Relaxed structures: MoRu2

In MoRu2, every Mo atom was replaced by Ti, Nb or Ta. Each began in the structure of MoRu2, and the atoms and the lattice relaxed within its symmetry.

MoRu2 (P-6m2), relaxed in PBEsol (our DFT code):
{"group": "P-6m2", "cell": {"a": 2.722, "c": 13.063}, "sites": [["Mo", "2g", 0, 0, 0.3307], ["Ru", "1a", 0, 0, 0], ["Ru", "1d", "1/3", "2/3", 0.5], ["Ru", "2h", "1/3", "2/3", 0.1621]]}

MoRu2 (P-6m2), relaxed in LDA (VASP):
{"group": "P-6m2", "cell": {"a": 2.709, "c": 13.001}, "sites": [["Mo", "2g", 0, 0, 0.3306], ["Ru", "1a", 0, 0, 0], ["Ru", "1d", "1/3", "2/3", 0.5], ["Ru", "2h", "1/3", "2/3", 0.162]]}

MoRu2 (P-6m2), relaxed in vdW-DF3-opt2 (Quantum ESPRESSO):
{"group": "P-6m2", "cell": {"a": 2.737, "c": 13.12}, "sites": [["Mo", "2g", 0, 0, 0.3307], ["Ru", "1a", 0, 0, 0], ["Ru", "1d", "1/3", "2/3", 0.5], ["Ru", "2h", "1/3", "2/3", 0.1623]]}

MoRu2 (P-6m2), relaxed in r2SCAN (our DFT code):
{"group": "P-6m2", "cell": {"a": 2.736, "c": 13.123}, "sites": [["Mo", "2g", 0, 0, 0.3305], ["Ru", "1a", 0, 0, 0], ["Ru", "1d", "1/3", "2/3", 0.5], ["Ru", "2h", "1/3", "2/3", 0.1619]]}

MoRu2 (P-6m2), relaxed in HSE06 (our DFT code):
{"group": "P-6m2", "cell": {"a": 2.718, "c": 13.034}, "sites": [["Mo", "2g", 0, 0, 0.3301], ["Ru", "1a", 0, 0, 0], ["Ru", "1d", "1/3", "2/3", 0.5], ["Ru", "2h", "1/3", "2/3", 0.1619]]}

TiRu2 (P-6m2), unstable to distortion according to a learned potential, relaxed in LDA (VASP):
{"group": "P-6m2", "cell": {"a": 2.74, "c": 12.713}, "sites": [["Ru", "1a", 0, 0, 0], ["Ru", "1d", "1/3", "2/3", 0.5], ["Ru", "2h", "1/3", "2/3", 0.1622], ["Ti", "2g", 0, 0, 0.3375]]}

TiRu2 (P-6m2), unstable to distortion according to a learned potential, relaxed in vdW-DF3-opt2 (Quantum ESPRESSO):
{"group": "P-6m2", "cell": {"a": 2.78, "c": 12.802}, "sites": [["Ru", "1a", 0, 0, 0], ["Ru", "1d", "1/3", "2/3", 0.5], ["Ru", "2h", "1/3", "2/3", 0.1625], ["Ti", "2g", 0, 0, 0.3375]]}

TiRu2 (P-6m2), unstable to distortion according to a learned potential, relaxed in r2SCAN (our DFT code):
{"group": "P-6m2", "cell": {"a": 2.797, "c": 12.703}, "sites": [["Ru", "1a", 0, 0, 0], ["Ru", "1d", "1/3", "2/3", 0.5], ["Ru", "2h", "1/3", "2/3", 0.1628], ["Ti", "2g", 0, 0, 0.3378]]}

TiRu2 (P-6m2), unstable to distortion according to a learned potential, relaxed in HSE06 (our DFT code):
{"group": "P-6m2", "cell": {"a": 2.794, "c": 12.549}, "sites": [["Ru", "1a", 0, 0, 0], ["Ru", "1d", "1/3", "2/3", 0.5], ["Ru", "2h", "1/3", "2/3", 0.1637], ["Ti", "2g", 0, 0, 0.338]]}

NbRu2 (P-6m2), relaxed in LDA (VASP):
{"group": "P-6m2", "cell": {"a": 2.742, "c": 13.284}, "sites": [["Nb", "2g", 0, 0, 0.3317], ["Ru", "1a", 0, 0, 0], ["Ru", "1d", "1/3", "2/3", 0.5], ["Ru", "2h", "1/3", "2/3", 0.1549]]}

NbRu2 (P-6m2), relaxed in vdW-DF3-opt2 (Quantum ESPRESSO):
{"group": "P-6m2", "cell": {"a": 2.774, "c": 13.404}, "sites": [["Nb", "2g", 0, 0, 0.3317], ["Ru", "1a", 0, 0, 0], ["Ru", "1d", "1/3", "2/3", 0.5], ["Ru", "2h", "1/3", "2/3", 0.1551]]}

NbRu2 (P-6m2), relaxed in r2SCAN (our DFT code):
{"group": "P-6m2", "cell": {"a": 2.777, "c": 13.413}, "sites": [["Nb", "2g", 0, 0, 0.3318], ["Ru", "1a", 0, 0, 0], ["Ru", "1d", "1/3", "2/3", 0.5], ["Ru", "2h", "1/3", "2/3", 0.1543]]}

NbRu2 (P-6m2), relaxed in HSE06 (our DFT code):
{"group": "P-6m2", "cell": {"a": 2.763, "c": 13.315}, "sites": [["Nb", "2g", 0, 0, 0.332], ["Ru", "1a", 0, 0, 0], ["Ru", "1d", "1/3", "2/3", 0.5], ["Ru", "2h", "1/3", "2/3", 0.1537]]}

TaRu2 (P-6m2), relaxed in LDA (VASP):
{"group": "P-6m2", "cell": {"a": 2.758, "c": 13.228}, "sites": [["Ru", "1a", 0, 0, 0], ["Ru", "1d", "1/3", "2/3", 0.5], ["Ru", "2h", "1/3", "2/3", 0.1551], ["Ta", "2g", 0, 0, 0.3319]]}

TaRu2 (P-6m2), relaxed in vdW-DF3-opt2 (Quantum ESPRESSO):
{"group": "P-6m2", "cell": {"a": 2.789, "c": 13.339}, "sites": [["Ru", "1a", 0, 0, 0], ["Ru", "1d", "1/3", "2/3", 0.5], ["Ru", "2h", "1/3", "2/3", 0.1554], ["Ta", "2g", 0, 0, 0.332]]}

TaRu2 (P-6m2), relaxed in r2SCAN (our DFT code):
{"group": "P-6m2", "cell": {"a": 2.792, "c": 13.327}, "sites": [["Ru", "1a", 0, 0, 0], ["Ru", "1d", "1/3", "2/3", 0.5], ["Ru", "2h", "1/3", "2/3", 0.1549], ["Ta", "2g", 0, 0, 0.3321]]}

TaRu2 (P-6m2), relaxed in HSE06 (our DFT code):
{"group": "P-6m2", "cell": {"a": 2.78, "c": 13.267}, "sites": [["Ru", "1a", 0, 0, 0], ["Ru", "1d", "1/3", "2/3", 0.5], ["Ru", "2h", "1/3", "2/3", 0.1539], ["Ta", "2g", 0, 0, 0.3321]]}

TiRu2 (P-6m2), held on the lattice of MoRu2, relaxed in PBEsol (our DFT code):
{"group": "P-6m2", "cell": {"a": 2.722, "c": 13.063}, "sites": [["Ru", "1a", 0, 0, 0], ["Ru", "1d", "1/3", "2/3", 0.5], ["Ru", "2h", "1/3", "2/3", 0.1603], ["Ti", "2g", 0, 0, 0.3368]]}

TiRu2 (P-6m2), held on the lattice of MoRu2, relaxed in LDA (VASP):
{"group": "P-6m2", "cell": {"a": 2.709, "c": 13.001}, "sites": [["Ru", "1a", 0, 0, 0], ["Ru", "1d", "1/3", "2/3", 0.5], ["Ru", "2h", "1/3", "2/3", 0.1606], ["Ti", "2g", 0, 0, 0.337]]}

TiRu2 (P-6m2), held on the lattice of MoRu2, relaxed in vdW-DF3-opt2 (Quantum ESPRESSO):
{"group": "P-6m2", "cell": {"a": 2.737, "c": 13.12}, "sites": [["Ru", "1a", 0, 0, 0], ["Ru", "1d", "1/3", "2/3", 0.5], ["Ru", "2h", "1/3", "2/3", 0.1607], ["Ti", "2g", 0, 0, 0.3368]]}

TiRu2 (P-6m2), held on the lattice of MoRu2, relaxed in r2SCAN (our DFT code):
{"group": "P-6m2", "cell": {"a": 2.736, "c": 13.123}, "sites": [["Ru", "1a", 0, 0, 0], ["Ru", "1d", "1/3", "2/3", 0.5], ["Ru", "2h", "1/3", "2/3", 0.1605], ["Ti", "2g", 0, 0, 0.3369]]}

TiRu2 (P-6m2), held on the lattice of MoRu2, relaxed in HSE06 (our DFT code):
{"group": "P-6m2", "cell": {"a": 2.718, "c": 13.032}, "sites": [["Ru", "1a", 0, 0, 0], ["Ru", "1d", "1/3", "2/3", 0.5], ["Ru", "2h", "1/3", "2/3", 0.1607], ["Ti", "2g", 0, 0, 0.337]]}
